Relaxed structures: La5NO2S4

In La5NO2S4, a fraction x of the S atoms was replaced by Se. Every composition used one cell of 24 atoms with 8 of these sites, and the atoms and the lattice relaxed.

La5NO2S4 (C2/m), relaxed in r2SCAN (VASP):
{"group": "C2/m", "cell": {"a": 15.77, "b": 4.093, "c": 16.774, "beta": 101.04}, "sites": [["La", "4i", 0.0165, 0, 0.1674], ["La", "4i", 0.0778, 0, 0.5933], ["La", "4i", 0.1244, 0.5, 0.0245], ["La", "4i", 0.141, 0.5, 0.4142], ["La", "4i", 0.2334, 0.5, 0.7936], ["N", "4i", 0.0728, 0, 0.4504], ["O", "4i", 0.0034, 0.5, 0.9143], ["O", "4i", 0.138, 0, 0.0964], ["S", "4i", 0.047, 0.5, 0.7165], ["S", "4i", 0.1575, 0.5, 0.2434], ["S", "4i", 0.1785, 0, 0.9006], ["S", "4i", 0.2131, 0.5, 0.5943]]}

La5NO2S4 (C2/m), relaxed in PBEsol (VASP):
{"group": "C2/m", "cell": {"a": 15.553, "b": 4.059, "c": 16.505, "beta": 101.24}, "sites": [["La", "4i", 0.0174, 0, 0.1684], ["La", "4i", 0.0783, 0, 0.5942], ["La", "4i", 0.1253, 0.5, 0.0245], ["La", "4i", 0.1412, 0.5, 0.4138], ["La", "4i", 0.2319, 0.5, 0.7923], ["N", "4i", 0.0736, 0, 0.4507], ["O", "4i", 0.0029, 0.5, 0.9137], ["O", "4i", 0.1395, 0, 0.0969], ["S", "4i", 0.044, 0.5, 0.715], ["S", "4i", 0.1579, 0.5, 0.2429], ["S", "4i", 0.1775, 0, 0.8998], ["S", "4i", 0.2135, 0.5, 0.5955]]}

La5NO2SeS3 (Cm), relaxed in PBEsol (VASP):
{"group": "Cm", "cell": {"a": 15.599, "b": 4.073, "c": 16.78, "beta": 101.48}, "sites": [["La", "2a", 0.0169, 0, 0.166], ["La", "2a", 0.0782, 0, 0.5914], ["La", "2a", 0.1249, 0.5, 0.0242], ["La", "2a", 0.1412, 0.5, 0.4172], ["La", "2a", 0.234, 0.5, 0.7949], ["La", "2a", 0.2727, 0, 0.2025], ["La", "2a", 0.3583, 0, 0.5851], ["La", "2a", 0.3745, 0, 0.9756], ["La", "2a", 0.42, 0.5, 0.4061], ["La", "2a", 0.4818, 0.5, 0.8353], ["N", "2a", 0.0728, 0, 0.4507], ["N", "2a", 0.426, 0.5, 0.5478], ["O", "2a", 0.0021, 0.5, 0.9154], ["O", "2a", 0.1394, 0, 0.0952], ["O", "2a", 0.3607, 0.5, 0.9044], ["O", "2a", 0.4968, 0, 0.0855], ["S", "2a", 0.1778, 0, 0.9011], ["S", "2a", 0.2132, 0.5, 0.5948], ["S", "2a", 0.2873, 0, 0.4078], ["S", "2a", 0.3229, 0.5, 0.097], ["S", "2a", 0.3413, 0, 0.7574], ["S", "2a", 0.4551, 0, 0.2839], ["Se", "2a", 0.0423, 0.5, 0.7159], ["Se", "2a", 0.1597, 0.5, 0.2449]]}

La5NO2Se2S2 (C2/m), relaxed in PBEsol (VASP):
{"group": "C2/m", "cell": {"a": 15.926, "b": 4.089, "c": 16.597, "beta": 101.32}, "sites": [["La", "4i", 0.016, 0, 0.1687], ["La", "4i", 0.0762, 0, 0.5943], ["La", "4i", 0.1215, 0.5, 0.0272], ["La", "4i", 0.1348, 0.5, 0.4115], ["La", "4i", 0.2375, 0.5, 0.79], ["N", "4i", 0.0713, 0, 0.4503], ["O", "4i", 0.0041, 0.5, 0.9137], ["O", "4i", 0.1354, 0, 0.0989], ["S", "4i", 0.0469, 0.5, 0.715], ["S", "4i", 0.1529, 0.5, 0.242], ["Se", "4i", 0.1795, 0, 0.9008], ["Se", "4i", 0.2171, 0.5, 0.5964]]}

La10N2O4Se7S (Cm), relaxed in PBEsol (VASP):
{"group": "Cm", "cell": {"a": 16.015, "b": 4.11, "c": 16.938, "beta": 101.61}, "sites": [["La", "2a", 0.0168, 0, 0.1655], ["La", "2a", 0.0784, 0, 0.5899], ["La", "2a", 0.1217, 0.5, 0.0283], ["La", "2a", 0.1359, 0.5, 0.4109], ["La", "2a", 0.2352, 0.5, 0.796], ["La", "2a", 0.2603, 0, 0.2082], ["La", "2a", 0.3649, 0, 0.5832], ["La", "2a", 0.3782, 0, 0.9754], ["La", "2a", 0.4239, 0.5, 0.4069], ["La", "2a", 0.4839, 0.5, 0.8378], ["N", "2a", 0.0721, 0, 0.4492], ["N", "2a", 0.4295, 0.5, 0.5468], ["O", "2a", 0.0035, 0.5, 0.9173], ["O", "2a", 0.1351, 0, 0.0983], ["O", "2a", 0.3642, 0.5, 0.9049], ["O", "2a", 0.4965, 0, 0.0856], ["S", "2a", 0.1532, 0.5, 0.2412], ["Se", "2a", 0.0466, 0.5, 0.7164], ["Se", "2a", 0.1794, 0, 0.9049], ["Se", "2a", 0.2172, 0.5, 0.5932], ["Se", "2a", 0.2831, 0, 0.4017], ["Se", "2a", 0.3202, 0.5, 0.0994], ["Se", "2a", 0.3462, 0, 0.7561], ["Se", "2a", 0.454, 0, 0.2828]]}

La5NO2Se4 (C2/m), relaxed in PBEsol (VASP):
{"group": "C2/m", "cell": {"a": 16.034, "b": 4.123, "c": 17.038, "beta": 101.76}, "sites": [["La", "4i", 0.016, 0, 0.1628], ["La", "4i", 0.0769, 0, 0.5917], ["La", "4i", 0.1216, 0.5, 0.0269], ["La", "4i", 0.1359, 0.5, 0.4162], ["La", "4i", 0.2352, 0.5, 0.7955], ["N", "4i", 0.0715, 0, 0.4522], ["O", "4i", 0.0037, 0.5, 0.9163], ["O", "4i", 0.1353, 0, 0.0962], ["Se", "4i", 0.0459, 0.5, 0.7169], ["Se", "4i", 0.1539, 0.5, 0.2436], ["Se", "4i", 0.1795, 0, 0.9039], ["Se", "4i", 0.2164, 0.5, 0.596]]}
